Relaxed structures: Pb4SSe2Te

Biaxial strain was applied to Pb4SSe2Te in the (0001) plane. Positive strain is tensile. The atoms and the rest of the lattice relaxed, so that the only stress is the imposed one.

Pb4SSe2Te (R3m), -1% biaxial strain in the (0001) plane, relaxed in PBE (VASP):
{"group": "R3m", "cell": {"a": 4.375, "c": 43.764}, "sites": [["Pb", "3a", 0, 0, 0.0061], ["Pb", "3a", 0, 0, 0.2467], ["Pb", "3a", 0, 0, 0.4979], ["Pb", "3a", 0, 0, 0.7488], ["S", "3a", 0, 0, 0.3775], ["Se", "3a", 0, 0, 0.1237], ["Se", "3a", 0, 0, 0.8727], ["Te", "3a", 0, 0, 0.6266]]}

Pb4SSe2Te (R3m), -0.5% biaxial strain in the (0001) plane, relaxed in PBE (VASP):
{"group": "R3m", "cell": {"a": 4.397, "c": 43.543}, "sites": [["Pb", "3a", 0, 0, 0.2512], ["Pb", "3a", 0, 0, 0.5021], ["Pb", "3a", 0, 0, 0.7533], ["Pb", "3a", 0, 0, 0.9939], ["S", "3a", 0, 0, 0.6225], ["Se", "3a", 0, 0, 0.1273], ["Se", "3a", 0, 0, 0.8763], ["Te", "3a", 0, 0, 0.3734]]}

Pb4SSe2Te (R3m), +0.5% biaxial strain in the (0001) plane, relaxed in PBE (VASP):
{"group": "R3m", "cell": {"a": 4.441, "c": 43.103}, "sites": [["Pb", "3a", 0, 0, 0.0062], ["Pb", "3a", 0, 0, 0.2467], ["Pb", "3a", 0, 0, 0.4979], ["Pb", "3a", 0, 0, 0.7488], ["S", "3a", 0, 0, 0.3775], ["Se", "3a", 0, 0, 0.1236], ["Se", "3a", 0, 0, 0.8727], ["Te", "3a", 0, 0, 0.6266]]}

Pb4SSe2Te (R3m), +1% biaxial strain in the (0001) plane, relaxed in PBE (VASP):
{"group": "R3m", "cell": {"a": 4.463, "c": 42.882}, "sites": [["Pb", "3a", 0, 0, 0.2512], ["Pb", "3a", 0, 0, 0.5021], ["Pb", "3a", 0, 0, 0.7533], ["Pb", "3a", 0, 0, 0.9937], ["S", "3a", 0, 0, 0.6225], ["Se", "3a", 0, 0, 0.1273], ["Se", "3a", 0, 0, 0.8764], ["Te", "3a", 0, 0, 0.3734]]}

Pb4SSe2Te (R3m), +1% biaxial strain in the (0001) plane, other dimensions held, relaxed in PBE (VASP):
{"group": "R3m", "cell": {"a": 4.463, "c": 43.322}, "sites": [["Pb", "3a", 0, 0, 0.2512], ["Pb", "3a", 0, 0, 0.5022], ["Pb", "3a", 0, 0, 0.7533], ["Pb", "3a", 0, 0, 0.9939], ["S", "3a", 0, 0, 0.6224], ["Se", "3a", 0, 0, 0.1273], ["Se", "3a", 0, 0, 0.8763], ["Te", "3a", 0, 0, 0.3734]]}
